Crystal record: Y3PtGa3Si2 (P-62m)

Y3PtGa3Si2 was built from Y3RhGa3Si2 (P-62m) by replacing Rh by Pt.

How was it computed?
The DFT code relaxed the cell in r2SCAN, with the DFT code's soft PAW datasets, plane waves to 500 eV, Gaussian smearing of 0.1 eV. A copy was also relaxed with the hybrid HSE06 and PBEsol.

Computing times, on virtual CPUs of a shared AMD EPYC server
Method | k-points | One run
r2SCAN | 6×6×8 | 67 s on 1 CPU
PBEsol | 6×6×8 | 29 s on 1 CPU
r2SCAN+SOC | 6×6×8 | 1.9 min on 1 CPU
HSEsol | 6×6×8 | 46 s on 8 CPUs
HSE06 | 6×6×8 | 49 s on 8 CPUs
One run is the wall time to compute the 9-atom cell from scratch, at fixed geometry with those k-points, plus any analysis of its bands, orbitals and charges, which differs between methods.

The resistivity is only the part that phonons cause in a perfect, ordered crystal, by the Boltzmann equation with harmonic phonons and no thermal expansion. In tests, half of 74 compounds measured 1.1 to 2 times r2SCAN's value, or 1.2 to 2.1 times PBEsol's, in part from their defects. A quarter measured more, carbides often several times as much, and a few about a third less than was computed. Spin-orbit coupling is left out, and can matter with Pt: in tests with Ta, W, Re, Ir and Pt, leaving it out put the resistivity 4 to 36% low. The mean over directions is the inverse of the mean conductivity, and is near a polycrystal's value. HSE06 tends to make a metal's bands too wide and its moments too large, so a GGA is often nearer to measurement.

Where are the atoms?
The crystal is hexagonal, P-62m (No. 189), with a = 6.899 Å, c = 4.207 Å. Its sites are Si 2d (1/3, 2/3, 1/2); Ga 3g (0, 0.7598, 1/2); Y 3f (0, 0.4160, 0); Pt 1a (0, 0, 0).

What does the calculation predict?
Property | r2SCAN | HSE06 | PBEsol
Formation energy (eV/atom) | −0.877 | −0.924 | −0.871
Volume per atom (Å³) | 19.27 | 19.20 | 18.76
Resistivity from phonons at 300 K (mean over directions), in μΩ cm | 63.1 | n/a | 52.7
Bulk modulus (GPa) | n/a | n/a | 98

It has no band gap in r2SCAN. It has none in HSEsol or HSE06 either.

What is known of its stability?
At 0 K, r2SCAN finds no imaginary vibration in a supercell of 108 atoms.